Crystal record: Zr2WRu3Si3 (Amm2)

The starting structure is that of ZrRuSi (P-62m), with 1/3 of the Zr replaced by W in one ordered arrangement.

How was it computed?
Structure relaxed by r2SCAN in the program VASP. Relaxed separately: the machine-learned potential MACE-MPA-0.

Computing times, on virtual CPUs of a shared Intel Xeon server
Method | k-points | One run
r2SCAN (VASP) | 9×6×6 | not given
r2SCAN (GPAW) | 9×6×6 | 4.3 min on 8 CPUs
MACE-MPA-0 | n/a | under 1 s on 1 CPU
One run is the wall time to compute the 9-atom cell from scratch, at fixed geometry with those k-points, plus any analysis of its bands, orbitals and charges, which differs between methods.

A machine-learned potential finds that this structure, once disturbed, distorts and gains at least 8 meV per atom. The density of states is a broadened average over interpolated bands, and can be 20% or more from the value at the Fermi level itself.

Where are the atoms?
data_Zr2WRu3Si3
_symmetry_space_group_name_H-M 'Amm2'
_symmetry_Int_Tables_number 38
_cell_length_a 3.733
_cell_length_b 10.974
_cell_length_c 6.669
_cell_angle_alpha 90
_cell_angle_beta 90
_cell_angle_gamma 90
loop_
_atom_site_label
_atom_site_fract_x
_atom_site_fract_y
_atom_site_fract_z
Si1 0.5 0 0.9672
Si2 0 0.3414 0.0114
Zr1 0.5 0.2025 0.2179
Ru1 0 0.3741 0.3789
Ru2 0 0 0.2378
W1 0.5 0 0.5784

What is known of its stability?
At 0 K, MACE-MPA-0 finds it unstable, with imaginary vibration in a supercell of 72 atoms (down to 103i cm⁻¹).

What does the calculation predict?
Property | Method and value
Formation energy (eV/atom) | r2SCAN gives −0.748, MACE-MPA-0 gives −0.729
Volume per atom (Å³) | r2SCAN gives 15.18, MACE-MPA-0 gives 15.27
Bulk modulus (GPa) | MACE-MPA-0 gives 227
Density of states at E_F (states/eV per atom) | r2SCAN gives 0.54

It has no band gap in r2SCAN, and the states at the Fermi level are mainly Ru d and W d.